Computed properties of Sb4SeS2Te3 (Cm)

This crystal was derived from Sb4Se3Te3 (C2/m; itself made from Bi2Te3 by substitution) by replacing 66.7% of the Se by S in an ordered pattern.

How was it computed?
VASP relaxed the cell in PBEsol, with PBE PAW potentials (S, Se, Sb, Te), a 370 eV cutoff, Gaussian smearing of 0.02 eV. A copy was also relaxed with the machine-learned potential SevenNet-l3i5.

Computing times, on virtual CPUs of a shared server
Method | k-points | One run
PBEsol (VASP) | 7×4×3 | 4.7 min on 1 CPU
HSE06 (VASP) | 4×2×2 | 11 min on 2 CPUs
SevenNet-l3i5 | n/a | under 1 s on 1 CPU
One run is the wall time to compute the 10-atom cell from scratch, at fixed geometry with those k-points, plus any analysis of its bands, orbitals and charges, which differs between methods.

The formation energy's elemental references include the S8 molecule.

Where are the atoms?
{"space_group": "Cm (No. 8)", "abc_angstrom": [19.388, 4.101, 7.101], "angles": [90, 96.65, 90], "sites": [["S", "2a", 0.0023, 0, 0.9981], ["S", "2a", 0.6714, 0, 0.8914], ["Se", "2a", 0.3192, 0, 0.1053], ["Sb", "2a", 0.0996, 0, 0.7154], ["Sb", "2a", 0.4104, 0, 0.8241], ["Sb", "2a", 0.5949, 0, 0.1728], ["Sb", "2a", 0.8983, 0, 0.2893], ["Te", "2a", 0.8182, 0, 0.621], ["Te", "2a", 0.5012, 0, 0.4995], ["Te", "2a", 0.1844, 0, 0.3831]]}

What is known of its stability?
At 0 K, SevenNet-l3i5 finds no imaginary vibration in a supercell of 80 atoms.

What does the calculation predict?
Property | PBEsol | SevenNet-l3i5
Formation energy (eV/atom) | −0.172 | −0.175
Volume per atom (Å³) | 28.04 | 31.62
Bulk modulus (GPa) | n/a | 11